Relaxed structures: ScP

Films of ScP with (110) faces were cut to different thicknesses. Each has the bulk's composition, and bare surfaces. The in-plane lattice was held at the bulk's, and all atoms relaxed.

The (110) surface of ScP (Fm-3m), 3.7 Å film, relaxed in PBEsol (GPAW):
4
Lattice="3.713 0 0 0 5.2509 0 0 0 14.8549" pbc="T T F"
P 1.856 0 6.397
Sc 1.856 2.625 6.804
Sc 0 0 8.051
P 0 2.625 8.458

The (110) surface of ScP (Fm-3m), 5.6 Å film, relaxed in PBEsol (GPAW):
6
Lattice="3.713 0 0 0 5.2509 0 0 0 16.7098" pbc="T T F"
P 1.856 0 6.391
Sc 1.856 2.625 6.632
Sc 0 0 8.355
P 0 2.625 8.355
Sc 1.856 2.625 10.077
P 1.856 0 10.318

The (110) surface of ScP (Fm-3m), 7.4 Å film, relaxed in PBEsol (GPAW):
8
Lattice="3.713 0 0 0 5.2509 0 0 0 18.5647" pbc="T T F"
P 1.856 0 6.403
Sc 1.856 2.625 6.709
Sc 0 0 8.222
P 0 2.625 8.392
P 1.856 0 10.173
Sc 1.856 2.625 10.343
Sc 0 0 11.855
P 0 2.625 12.162

The (110) surface of ScP (Fm-3m), 9.3 Å film, relaxed in PBEsol (GPAW):
10
Lattice="3.713 0 0 0 5.2509 0 0 0 20.4196" pbc="T T F"
P 1.856 0 6.364
Sc 1.856 2.625 6.667
Sc 0 0 8.306
P 0 2.625 8.362
P 1.856 0 10.21
Sc 1.856 2.625 10.21
Sc 0 0 12.114
P 0 2.625 12.058
Sc 1.856 2.625 13.752
P 1.856 0 14.055
